Relaxed structures: SrCaTi2O6

In SrCaTi2O6, every Ti atom was replaced by Zr, Sn or Hf. Each began in the structure of SrCaTi2O6, and the atoms and the lattice relaxed within its symmetry.

SrCaTi2O6 (Fm-3m), unstable to distortion according to a learned potential, relaxed in PBEsol (Quantum ESPRESSO):
{"group": "Fm-3m", "cell": {"a": 7.726}, "sites": [["Ca", "4a", 0, 0, 0], ["O", "24d", 0, 0.25, 0.25], ["Sr", "4b", 0, 0, 0.5], ["Ti", "8c", 0.25, 0.25, 0.25]]}

SrCaTi2O6 (Fm-3m), unstable to distortion according to a learned potential, relaxed in SCAN (VASP):
{"group": "Fm-3m", "cell": {"a": 7.765}, "sites": [["Ca", "4a", 0, 0, 0], ["O", "24d", 0, 0.25, 0.25], ["Sr", "4b", 0, 0, 0.5], ["Ti", "8c", 0.25, 0.25, 0.25]]}

SrCaZr2O6 (Fm-3m), unstable to distortion according to a learned potential, relaxed in PBE (VASP):
{"group": "Fm-3m", "cell": {"a": 8.312}, "sites": [["Ca", "4a", 0, 0, 0], ["O", "24d", 0, 0.25, 0.25], ["Sr", "4b", 0, 0, 0.5], ["Zr", "8c", 0.25, 0.25, 0.25]]}

SrCaZr2O6 (Fm-3m), unstable to distortion according to a learned potential, relaxed in SCAN (VASP):
{"group": "Fm-3m", "cell": {"a": 8.253}, "sites": [["Ca", "4a", 0, 0, 0], ["O", "24d", 0, 0.25, 0.25], ["Sr", "4b", 0, 0, 0.5], ["Zr", "8c", 0.25, 0.25, 0.25]]}

SrCaSn2O6 (Fm-3m), unstable to distortion according to a learned potential, relaxed in SCAN (VASP):
{"group": "Fm-3m", "cell": {"a": 8.075}, "sites": [["Ca", "4a", 0, 0, 0], ["O", "24d", 0, 0.25, 0.25], ["Sn", "8c", 0.25, 0.25, 0.25], ["Sr", "4b", 0, 0, 0.5]]}

SrCaHf2O6 (Fm-3m), unstable to distortion according to a learned potential, relaxed in PBE (VASP):
{"group": "Fm-3m", "cell": {"a": 8.239}, "sites": [["Ca", "4a", 0, 0, 0], ["Hf", "8c", 0.25, 0.25, 0.25], ["O", "24d", 0, 0.25, 0.25], ["Sr", "4b", 0, 0, 0.5]]}

SrCaHf2O6 (Fm-3m), unstable to distortion according to a learned potential, relaxed in SCAN (VASP):
{"group": "Fm-3m", "cell": {"a": 8.15}, "sites": [["Ca", "4a", 0, 0, 0], ["Hf", "8c", 0.25, 0.25, 0.25], ["O", "24d", 0, 0.25, 0.25], ["Sr", "4b", 0, 0, 0.5]]}

SrCaHf2O6 (Fm-3m), held on the lattice of SrCaTi2O6, relaxed in PBEsol (Quantum ESPRESSO):
{"group": "Fm-3m", "cell": {"a": 7.726}, "sites": [["Ca", "4a", 0, 0, 0], ["Hf", "8c", 0.25, 0.25, 0.25], ["O", "24d", 0, 0.25, 0.25], ["Sr", "4b", 0, 0, 0.5]]}

SrCaHf2O6 (Fm-3m), held on the lattice of SrCaTi2O6, relaxed in PBE (VASP):
{"group": "Fm-3m", "cell": {"a": 7.832}, "sites": [["Ca", "4a", 0, 0, 0], ["Hf", "8c", 0.25, 0.25, 0.25], ["O", "24d", 0, 0.25, 0.25], ["Sr", "4b", 0, 0, 0.5]]}

SrCaHf2O6 (Fm-3m), held on the lattice of SrCaTi2O6, relaxed in SCAN (VASP):
{"group": "Fm-3m", "cell": {"a": 7.765}, "sites": [["Ca", "4a", 0, 0, 0], ["Hf", "8c", 0.25, 0.25, 0.25], ["O", "24d", 0, 0.25, 0.25], ["Sr", "4b", 0, 0, 0.5]]}
